Relaxed structures: CdHgSSe

Superlattices of CdHgSSe and CdHgSTe were built with (10-10) interfaces. Each has n planes of Se and then n of Te, and n was varied. Indices refer to the conventional cell of the ordered crystal (R3m). Each stands free: its atoms and lattice relaxed, so the two kinds of layer share one in-plane lattice. The two pure crystals are given unstrained, in the same structure.

Cd2Hg2S2TeSe (Pm), 2 + 2 superlattice, relaxed in PBE (VASP):
{"group": "Pm", "cell": {"a": 8.787, "b": 4.379, "c": 12.395, "beta": 90.22}, "sites": [["Cd", "1a", 0.0201, 0, 0.9883], ["Cd", "1a", 0.5044, 0, 0.4991], ["Cd", "1b", 0.2686, 0.5, 0.2376], ["Cd", "1b", 0.756, 0.5, 0.7491], ["Hg", "1a", 0.4897, 0, 0.9942], ["Hg", "1a", 0.9863, 0, 0.5188], ["Hg", "1b", 0.2423, 0.5, 0.7507], ["Hg", "1b", 0.7323, 0.5, 0.2632], ["S", "1a", 0.2524, 0, 0.1211], ["S", "1a", 0.7406, 0, 0.632], ["S", "1b", 0.0003, 0.5, 0.8721], ["S", "1b", 0.4912, 0.5, 0.3812], ["Se", "1a", 0.2542, 0, 0.6262], ["Se", "1b", 0.4996, 0.5, 0.8685], ["Te", "1a", 0.7538, 0, 0.1206], ["Te", "1b", 0.0085, 0.5, 0.3774]]}

CdHgSTe (R3m), relaxed in PBE (VASP):
{"group": "R3m", "cell": {"a": 4.451, "c": 21.899}, "sites": [["Cd", "3a", 0, 0, 0.9916], ["Hg", "3a", 0, 0, 0.5086], ["S", "3a", 0, 0, 0.6269], ["Te", "3a", 0, 0, 0.1229]]}
